Orthorhombic CdHg3I3Br5 from first principles

This crystal was built from CdHg3I8 (Pmm2; itself made from HgI2 by substitution) by replacing 62.5% of the I by Br in an ordered pattern.

How was it computed?
VASP relaxed the cell in PBE+D3(BJ), with PBE PAW potentials (Br, Cd, I, Hg), a 450 eV cutoff, Gaussian smearing of 0.02 eV. That geometry also served for the hybrid HSE06@PBE (GPAW).

Computing times, on virtual CPUs of a shared server
Method | k-points | One run
PBE+D3(BJ) (VASP) | 6×3×2 | not given
GLLB-SC (GPAW) | 6×3×2 | 3.1 min on 2 CPUs
HSE06@PBE (GPAW) | 3×2×1 | 73 s on 4 CPUs
One run is the wall time to compute the 12-atom cell from scratch, at fixed geometry with those k-points, plus any analysis of its bands, orbitals and charges, which differs between methods.

Spin-orbit coupling is left out of the properties listed below, though the crystal holds Hg and I. The formation energy's elemental references include the Br2 molecule and the I2 molecule.

What does the calculation predict?
Property | Method and value
Band gap (eV) | PBE+D3(BJ) gives 1.18, HSE06@PBE gives 2.12
Formation energy (eV/atom) | PBE+D3(BJ) gives −0.678
Volume per atom (Å³) | PBE+D3(BJ) gives 35.86
Harmonic-mean electron mass (m_e) | PBE+D3(BJ) gives 0.228

In PBE+D3(BJ) the gap is direct; the valence edge is mainly I p and Br p; the conduction edge is mainly Hg s and Br p. Local-orbital LDA in the program SIESTA disagrees on the volume per atom, giving 33.26 Å³.

What is known of its stability?
At 0 K, the machine-learned potential MACE-MPA-0+D3(BJ) finds a vibration that is very soft or unstable. Its PBE+D3(BJ) energy of mixing from CdHg3I8 and CdHg3Br8 in the Pmm2 structure is +5 meV/atom.

Where are the atoms?
The crystal is orthorhombic (Pmm2). Its primitive cell in POSCAR format:
CdHg3I3Br5
1.0
4.3085 0 0
0 8.5078 0
0 0 11.7381
Cd Br I Hg
1 5 3 3
Direct
0 0.5 0.4883
0.5 0 0.1385
0 0.2481 0.3549
0 0.2454 0.8617
0 0.7519 0.3549
0 0.7546 0.8617
0.5 0 0.6507
0.5 0.5 0.1527
0.5 0.5 0.6406
0 0 0.4979
0.5 0.2492 0.9991
0.5 0.7508 0.9991